Computed properties of Ba3Al2 (P-3m1)

This crystal was built from Ba3Mg2 (P-3m1) by replacing Mg by Al.

The geometry is from r2SCAN (our DFT code, 500 eV cutoff) under symmetry constraints. Values from PBEsol (our DFT code), the machine-learned potential PET-OMAD-S and TM (VASP) follow a separate relaxation.

Computing times, on virtual CPUs of a shared AMD EPYC server
Method | k-points | One run
r2SCAN (our DFT code) | 8×8×5 | 28 s on 1 CPU
PBEsol (our DFT code) | 8×8×5 | 31 s on 1 CPU
rSCAN (GPAW) | 8×8×5 | not given
TM (VASP) | 8×8×5 | not given
HSE06 (our DFT code) | 4×4×3 | 44 s on 1 CPU
PET-OMAD-S | n/a | under 1 s on 1 CPU
One run is the wall time to compute the 5-atom cell from scratch, at fixed geometry with those k-points, plus any analysis of its bands, orbitals and charges, which differs between methods.

A machine-learned potential finds that this structure, once disturbed, distorts and gains at least 18 meV per atom. TM is Tao and Mo's meta-GGA, which comes from an expansion of the density matrix.

{"space_group": "P-3m1 (No. 164)", "abc_angstrom": [5.801, 5.801, 7.303], "angles": [90, 90, 120], "sites": [["Al", "2d", 0.6667, 0.3333, 0.1371], ["Ba", "1a", 0, 0, 0], ["Ba", "2d", 0.3333, 0.6667, 0.3394]]}

Property | r2SCAN | PBEsol | PET-OMAD-S | TM
Formation energy (eV/atom) | −0.059 | −0.021 | −0.006 | 0.023
Volume per atom (Å³) | 42.57 | 39.47 | 39.97 | 39.80
Highest TO phonon at Γ (cm⁻¹) | n/a | 174 | 168 | n/a

It has no band gap in r2SCAN.

At 0 K, PBEsol finds it unstable against strain.